Crystal record: Mg3HgZn3O7 (R3m)

This crystal was modelled from Mg3CdZn3O7 (R3m; itself made from ZnO by substitution) by replacing Cd by Hg.

VASP relaxed the cell in r2SCAN, with PBE PAW potentials (O, Mg, Zn, Hg), a 520 eV cutoff, Gaussian smearing of 0.02 eV. That geometry also served for the hybrid HSE06 (VASP). A copy was also relaxed with PBEsol (VASP).

Computing times, on virtual CPUs of a shared Intel Xeon server
Method | k-points | One run
r2SCAN (VASP) | 8×8×8 | 3.5 min on 16 CPUs
PBEsol (VASP) | 8×8×8 | 5.5 min on 2 CPUs
MS1 (VASP) | 8×8×8 | 5.3 min on 8 CPUs
HSE06 (VASP) | 5×5×5 | 67 min on 16 CPUs
One run is the wall time to compute the 14-atom cell from scratch, at fixed geometry with those k-points, plus any analysis of its bands, orbitals and charges, which differs between methods.

Spin-orbit coupling is left out of the properties listed below, though the crystal holds Hg.

The crystal is trigonal (R3m). Its primitive cell in extended XYZ format, in Å:
14
Lattice="-1.6272 -2.8184 0 -3.2545 0 0 1.6272 0.9395 -19.1069" pbc="T T T"
O 0 0 -18.386
O -1.627 -0.939 -15.767
O -3.254 -1.879 -13.145
O 0 0 -10.606
O -1.627 -0.939 -7.124
O -3.254 -1.879 -4.54
O 0 0 -1.921
Mg 0 0 -16.422
Mg -1.627 -0.939 -13.8
Mg -3.254 -1.879 -11.176
Zn -3.254 -1.879 -19.062
Zn -1.627 -0.939 -5.194
Zn -3.254 -1.879 -2.574
Hg 0 0 -8.361

Mg has 4 O at 1.96 to 1.99 Å; Zn has 4 O at 1.93 to 2.00 Å; Hg has 4 O at 2.25 Å.

Property | r2SCAN | HSE06 | PBEsol
Band gap (eV) | 0.33 | 1.20 | 0.07
Formation energy (eV/atom) | −1.959 | n/a | −1.797
Volume per atom (Å³) | 12.52 | n/a | 12.52
Harmonic-mean electron mass (m_e) | 0.270 | n/a | n/a
Harmonic-mean hole mass (m_e) | 0.67 | n/a | n/a

In r2SCAN the gap is direct; the valence edge is mainly O p.

At 0 K, the machine-learned potential SevenNet-0 finds no imaginary vibration in a supercell of 56 atoms.